Relaxed structures: Mg2Pb3S3Se2

In Mg2Pb3S3Se2, every Mg atom was replaced by Be, Zn or Sn. Each began in the structure of Mg2Pb3S3Se2, and the atoms and the lattice relaxed within its symmetry.

Mg2Pb3S3Se2 (R-3m), relaxed in TM (VASP):
{"group": "R-3m", "cell": {"a": 4.018, "c": 50.729}, "sites": [["Mg", "6c", 0, 0, 0.3966], ["Pb", "3a", 0, 0, 0], ["Pb", "6c", 0, 0, 0.2021], ["S", "3b", 0, 0, 0.5], ["S", "6c", 0, 0, 0.2968], ["Se", "6c", 0, 0, 0.0923]]}

Mg2Pb3S3Se2 (R-3m), relaxed in HISS (our DFT code):
{"group": "R-3m", "cell": {"a": 4.046, "c": 50.515}, "sites": [["Mg", "6c", 0, 0, 0.3968], ["Pb", "3a", 0, 0, 0], ["Pb", "6c", 0, 0, 0.2018], ["S", "3b", 0, 0, 0.5], ["S", "6c", 0, 0, 0.2971], ["Se", "6c", 0, 0, 0.0929]]}

Be2Pb3S3Se2 (R-3m), unstable to distortion according to a learned potential, relaxed in PBEsol (our DFT code):
{"group": "R-3m", "cell": {"a": 3.758, "c": 50.399}, "sites": [["Be", "6c", 0, 0, 0.3958], ["Pb", "3a", 0, 0, 0], ["Pb", "6c", 0, 0, 0.2042], ["S", "3b", 0, 0, 0.5], ["S", "6c", 0, 0, 0.2945], ["Se", "6c", 0, 0, 0.0865]]}

Be2Pb3S3Se2 (R-3m), unstable to distortion according to a learned potential, relaxed in r2SCAN+SOC (our DFT code):
{"group": "R-3m", "cell": {"a": 3.817, "c": 50.651}, "sites": [["Be", "6c", 0, 0, 0.3962], ["Pb", "3a", 0, 0, 0], ["Pb", "6c", 0, 0, 0.204], ["S", "3b", 0, 0, 0.5], ["S", "6c", 0, 0, 0.2947], ["Se", "6c", 0, 0, 0.0871]]}

Be2Pb3S3Se2 (R-3m), unstable to distortion according to a learned potential, relaxed in HSE06 (our DFT code):
{"group": "R-3m", "cell": {"a": 3.828, "c": 50.165}, "sites": [["Be", "6c", 0, 0, 0.3961], ["Pb", "3a", 0, 0, 0], ["Pb", "6c", 0, 0, 0.2041], ["S", "3b", 0, 0, 0.5], ["S", "6c", 0, 0, 0.2947], ["Se", "6c", 0, 0, 0.0873]]}

Be2Pb3S3Se2 (R-3m), unstable to distortion according to a learned potential, relaxed in HISS (our DFT code):
{"group": "R-3m", "cell": {"a": 3.829, "c": 49.95}, "sites": [["Be", "6c", 0, 0, 0.3961], ["Pb", "3a", 0, 0, 0], ["Pb", "6c", 0, 0, 0.204], ["S", "3b", 0, 0, 0.5], ["S", "6c", 0, 0, 0.2948], ["Se", "6c", 0, 0, 0.0876]]}

Zn2Pb3S3Se2 (R-3m), unstable to distortion according to a learned potential, relaxed in r2SCAN+SOC (our DFT code):
{"group": "R-3m", "cell": {"a": 3.991, "c": 50.273}, "sites": [["Pb", "3a", 0, 0, 0], ["Pb", "6c", 0, 0, 0.2027], ["S", "3b", 0, 0, 0.5], ["S", "6c", 0, 0, 0.2964], ["Se", "6c", 0, 0, 0.0908], ["Zn", "6c", 0, 0, 0.3964]]}

Zn2Pb3S3Se2 (R-3m), unstable to distortion according to a learned potential, relaxed in HSE06 (our DFT code):
{"group": "R-3m", "cell": {"a": 4.009, "c": 50.044}, "sites": [["Pb", "3a", 0, 0, 0], ["Pb", "6c", 0, 0, 0.2026], ["S", "3b", 0, 0, 0.5], ["S", "6c", 0, 0, 0.2966], ["Se", "6c", 0, 0, 0.0911], ["Zn", "6c", 0, 0, 0.3964]]}

Zn2Pb3S3Se2 (R-3m), unstable to distortion according to a learned potential, relaxed in HISS (our DFT code):
{"group": "R-3m", "cell": {"a": 3.995, "c": 49.892}, "sites": [["Pb", "3a", 0, 0, 0], ["Pb", "6c", 0, 0, 0.2026], ["S", "3b", 0, 0, 0.5], ["S", "6c", 0, 0, 0.2966], ["Se", "6c", 0, 0, 0.0911], ["Zn", "6c", 0, 0, 0.3965]]}

Sn2Pb3S3Se2 (R-3m), relaxed in PBEsol (our DFT code):
{"group": "R-3m", "cell": {"a": 4.186, "c": 51.279}, "sites": [["Pb", "3a", 0, 0, 0], ["Pb", "6c", 0, 0, 0.1997], ["S", "3b", 0, 0, 0.5], ["S", "6c", 0, 0, 0.3001], ["Se", "6c", 0, 0, 0.0977], ["Sn", "6c", 0, 0, 0.3974]]}

Sn2Pb3S3Se2 (R-3m), relaxed in TM (VASP):
{"group": "R-3m", "cell": {"a": 4.204, "c": 51.568}, "sites": [["Pb", "3a", 0, 0, 0], ["Pb", "6c", 0, 0, 0.1997], ["S", "3b", 0, 0, 0.5], ["S", "6c", 0, 0, 0.2999], ["Se", "6c", 0, 0, 0.0978], ["Sn", "6c", 0, 0, 0.3977]]}

Sn2Pb3S3Se2 (R-3m), relaxed in r2SCAN+SOC (our DFT code):
{"group": "R-3m", "cell": {"a": 4.227, "c": 51.843}, "sites": [["Pb", "3a", 0, 0, 0], ["Pb", "6c", 0, 0, 0.1997], ["S", "3b", 0, 0, 0.5], ["S", "6c", 0, 0, 0.2999], ["Se", "6c", 0, 0, 0.0976], ["Sn", "6c", 0, 0, 0.3976]]}

Sn2Pb3S3Se2 (R-3m), relaxed in HSE06 (our DFT code):
{"group": "R-3m", "cell": {"a": 4.235, "c": 51.874}, "sites": [["Pb", "3a", 0, 0, 0], ["Pb", "6c", 0, 0, 0.1997], ["S", "3b", 0, 0, 0.5], ["S", "6c", 0, 0, 0.3001], ["Se", "6c", 0, 0, 0.0979], ["Sn", "6c", 0, 0, 0.3976]]}

Sn2Pb3S3Se2 (R-3m), relaxed in HISS (our DFT code):
{"group": "R-3m", "cell": {"a": 4.223, "c": 51.755}, "sites": [["Pb", "3a", 0, 0, 0], ["Pb", "6c", 0, 0, 0.1996], ["S", "3b", 0, 0, 0.5], ["S", "6c", 0, 0, 0.3001], ["Se", "6c", 0, 0, 0.098], ["Sn", "6c", 0, 0, 0.3977]]}
